Relaxed structures: RuO2

The crystal structure of RuO2 was changed from Pa-3 to fluorite, rutile or anatase. The composition was held, and the atoms and the lattice relaxed within each structure's symmetry.

RuO2 (Pa-3), relaxed in PBE (SIESTA):
{"group": "Pa-3", "cell": {"a": 4.885}, "sites": [["O", "8c", 0.1486, 0.6486, 0.8514], ["Ru", "4a", 0, 0, 0]]}

RuO2 (Fm-3m), relaxed in r2SCAN (VASP):
{"group": "Fm-3m", "cell": {"a": 4.803}, "sites": [["O", "8c", 0.25, 0.25, 0.25], ["Ru", "4a", 0, 0, 0]]}

RuO2 (Fm-3m), relaxed in PBE (SIESTA):
{"group": "Fm-3m", "cell": {"a": 4.844}, "sites": [["O", "8c", 0.25, 0.25, 0.25], ["Ru", "4a", 0, 0, 0]]}

RuO2 (I41/amd), relaxed in r2SCAN (VASP):
{"group": "I4_1/amd", "origin": 2, "cell": {"a": 3.821, "c": 9.847}, "sites": [["O", "8e", 0, 0.25, 0.0775], ["Ru", "4a", 0, 0.25, 0.875]]}

RuO2 (I41/amd), relaxed in PBE (SIESTA):
{"group": "I4_1/amd", "origin": 2, "cell": {"a": 3.855, "c": 9.929}, "sites": [["O", "8e", 0, 0.25, 0.0769], ["Ru", "4a", 0, 0.25, 0.875]]}
